Relaxed structures: AgAl

In AgAl, every Al atom was replaced by Co or Sn. Each began in the structure of AgAl, and the atoms and the lattice relaxed within its symmetry.

AgAl (Pmmn), relaxed in PBE (GPAW):
{"group": "Pmmn", "origin": 2, "cell": {"a": 3.09, "b": 3.943, "c": 5.532}, "sites": [["Ag", "2a", 0.25, 0.25, 0.8567], ["Al", "2a", 0.25, 0.25, 0.3647]]}

AgSn (Pmmn), relaxed in PBE (GPAW):
{"group": "Pmmn", "origin": 2, "cell": {"a": 3.239, "b": 4.053, "c": 6.863}, "sites": [["Ag", "2a", 0.25, 0.25, 0.8983], ["Sn", "2a", 0.25, 0.25, 0.3426]]}

AgSn (Pmmn), relaxed in PBEsol (VASP):
{"group": "Pmmn", "origin": 2, "cell": {"a": 3.183, "b": 3.965, "c": 6.736}, "sites": [["Ag", "2a", 0.25, 0.25, 0.8982], ["Sn", "2a", 0.25, 0.25, 0.3407]]}

AgSn (Pmmn), relaxed in r2SCAN (VASP) (doubtful: it relaxed to a cell whose proportions differ from the given one's by over 8%):
{"group": "Pmmn", "origin": 2, "cell": {"a": 3.086, "b": 4.2, "c": 6.796}, "sites": [["Ag", "2a", 0.25, 0.25, 0.8996], ["Sn", "2a", 0.25, 0.25, 0.3403]]}

AgCo (Pmmn), held on the lattice of AgAl, spin-polarized, relaxed in PBE (GPAW):
{"group": "Pmmn", "origin": 2, "cell": {"a": 3.09, "b": 3.942, "c": 5.532}, "sites": [["Ag", "2a", 0.25, 0.25, 0.8735], ["Co", "2a", 0.25, 0.25, 0.4077]]}

AgCo (Pmmn), held on the lattice of AgAl, spin-polarized, relaxed in PBEsol (VASP):
{"group": "Pmmn", "origin": 2, "cell": {"a": 3.041, "b": 3.883, "c": 5.452}, "sites": [["Ag", "2a", 0.25, 0.25, 0.8723], ["Co", "2a", 0.25, 0.25, 0.4054]]}
